Computed properties of CuFeSe2 (R-3m)

The starting structure is that of MnS (R-3m), with S replaced by Se and Mn replaced by equal parts of Cu and Fe in one ordered arrangement.

Method
We optimised the atoms and lattice with plane-wave PBEsol, keeping the symmetry. We then ran r2SCAN on the result. For comparison we relaxed it with the machine-learned potential PET-OMat-S.

Computing times, on virtual CPUs of a shared Intel Xeon (Granite Rapids) server
Method | k-points | One run
PBEsol | 12×12×12 | 1.7 min on 4 CPUs
r2SCAN | 12×12×12 | 2.7 min on 2 CPUs
PET-OMat-S | n/a | under 1 s on 1 CPU
One run is the wall time to compute the 4-atom cell from scratch, at fixed geometry with those k-points, plus any analysis of its bands, orbitals and charges, which differs between methods.

A machine-learned potential finds that this structure, once disturbed, distorts and gains at least 69 meV per atom. The density of states is a broadened average over interpolated bands, and can be 20% or more from the value at the Fermi level itself. The Fermi velocity is from interpolated bands, which at times puts it 10 to 20% too low. Bulk CuFeSe2 was computed with parallel spins. At its relaxed geometry under PBEsol, the lower of two antiparallel starts ends about 40 meV per magnetic atom higher, and no other order was tried.

Structure
The crystal is trigonal (R-3m). Its primitive cell in POSCAR format:
CuFeSe2
1.0
2.9625 -1.7104 0.0054
2.9625 1.7104 0.0054
-1.9864 0 6.2428
Fe Cu Se
1 1 2
Direct
0.5 0.5 0.5
0 0 0
0.7524 0.7524 0.2573
0.2476 0.2476 0.7427

Properties
Formation energy (eV/atom): PBEsol gives −0.060, PET-OMat-S gives −0.024
Spin moment per atom (μB): PBEsol gives 0.68, r2SCAN gives 0.79
Volume per atom (Å³): PBEsol gives 15.83, PET-OMat-S gives 16.92
Bulk modulus (GPa): PET-OMat-S gives 71
Density of states at E_F (states/eV per atom): PBEsol gives 0.70, r2SCAN gives 0.54
Mean Fermi velocity (10⁵ m/s): PBEsol gives 3.8, r2SCAN gives 4.4

It has no band gap in PBEsol, and the states at the Fermi level are mainly Fe d.

Stability
At 0 K, PET-OMat-S finds it unstable, with imaginary vibration in a supercell of 32 atoms (down to 97i cm⁻¹). In PBEsol another structure, of space group P-42m, lies 47 meV/atom lower.